Relaxed structures: MoRu2Al

In MoRu2Al, one Mo atom in 8 was replaced by Ta, W or Re. All runs used one cell of 32 atoms, in which the atoms and the lattice relaxed.

Ta substituting for Mo in MoRu2Al (Fm-3m), 1 in 8, relaxed in PBEsol (VASP):
{"group": "Fm-3m", "cell": {"a": 12.127}, "sites": [["Al", "8c", 0.25, 0.25, 0.25], ["Al", "24e", 0, 0, 0.249], ["Mo", "4a", 0, 0, 0], ["Mo", "24d", 0, 0.25, 0.25], ["Ru", "32f", 0.1252, 0.1252, 0.1252], ["Ru", "32f", 0.1253, 0.1253, 0.3747], ["Ta", "4b", 0, 0, 0.5]]}

W substituting for Mo in MoRu2Al (Fm-3m), 1 in 8, relaxed in PBEsol (VASP):
{"group": "Fm-3m", "cell": {"a": 12.115}, "sites": [["Al", "8c", 0.25, 0.25, 0.25], ["Al", "24e", 0, 0, 0.249], ["Mo", "4a", 0, 0, 0], ["Mo", "24d", 0, 0.25, 0.25], ["Ru", "32f", 0.1245, 0.1245, 0.3755], ["Ru", "32f", 0.1252, 0.1252, 0.1252], ["W", "4b", 0, 0, 0.5]]}

Re substituting for Mo in MoRu2Al (Fm-3m), 1 in 8, relaxed in PBEsol (VASP):
{"group": "Fm-3m", "cell": {"a": 12.107}, "sites": [["Al", "8c", 0.25, 0.25, 0.25], ["Al", "24e", 0, 0, 0.2504], ["Mo", "4a", 0, 0, 0], ["Mo", "24d", 0, 0.25, 0.25], ["Re", "4b", 0, 0, 0.5], ["Ru", "32f", 0.1249, 0.1249, 0.3751], ["Ru", "32f", 0.125, 0.125, 0.125]]}
